Computed properties of Sc3Zr3VBi2 (P-62m)

Sc3Zr3VBi2 was modelled from Hf3Zr3VBi2 (P-62m) by replacing Hf by Sc.

r2SCAN: meta-GGA DFT, gave the structure
HSE06: hybrid DFT, relaxed for itself
PBEsol: plane-wave DFT, relaxed for itself

Computing times, on virtual CPUs of a shared AMD EPYC server
Method | k-points | One run
r2SCAN | 5×5×8 | 48 s on 1 CPU
PBEsol | 5×5×8 | 37 s on 1 CPU
r2SCAN+SOC | 5×5×8 | 76 s on 2 CPUs
HSE06 | 5×5×8 | 95 s on 6 CPUs
HSE12 | 5×5×8 | 87 s on 6 CPUs
PBEsol+DMFT (w2dynamics) | 8×6×6 | not given
One run is the wall time to compute the 9-atom cell from scratch, at fixed geometry with those k-points, plus any analysis of its bands, orbitals and charges, which differs between methods. DMFT's k-points and times are for primitive cells, which can have fewer atoms, and one run covers its bands and all the iterations of its loop.

HSE06 tends to make a metal's bands too wide and its moments too large, so a GGA is often nearer to measurement. The density of states is a broadened average over interpolated bands, and can be 20% or more from the value at the Fermi level itself.

The crystal is hexagonal (P-62m). Its primitive cell in JSON:
{"lattice_angstrom": [[7.7174, 0.0, 0.0], [-3.8587, 6.6835, 0.0], [0.0, 0.0, 3.984]], "species": ["V", "Zr", "Zr", "Zr", "Sc", "Sc", "Sc", "Bi", "Bi"], "fractional": [[0.0, 0.0, 0.5], [0.0, 0.3895, 0.5], [0.3895, 0.0, 0.5], [0.6105, 0.6105, 0.5], [0.0, 0.7648, 0.0], [0.7648, 0.0, 0.0], [0.2352, 0.2352, 0.0], [0.6667, 0.3333, 0.0], [0.3333, 0.6667, 0.0]]}

Property | Method and value
Formation energy (eV/atom) | r2SCAN gives −0.305, HSE06 gives −0.321, PBEsol gives −0.273
Volume per atom (Å³) | r2SCAN gives 22.83, HSE06 gives 22.67, PBEsol gives 22.06
Density of states at E_F (states/eV per atom) | r2SCAN gives 0.89, HSE06 gives 0.75, PBEsol gives 0.99

It has no band gap in r2SCAN, and the states at the Fermi level are mainly Zr d and Sc d. It has none in HSE06 or HSE12 either. Dynamical mean-field theory (PBEsol+DMFT in w2dynamics; U = 4.9 eV and J = 0.64 eV on V d) describes the paramagnet at 600 K. Such results depend on U and J. The paramagnet is a Fermi liquid. It has a mass enhancement of 1.0 and no large unscreened d moment.

At 0 K, the machine-learned potential PET-OMat-S finds no imaginary vibration in a supercell of 18 atoms.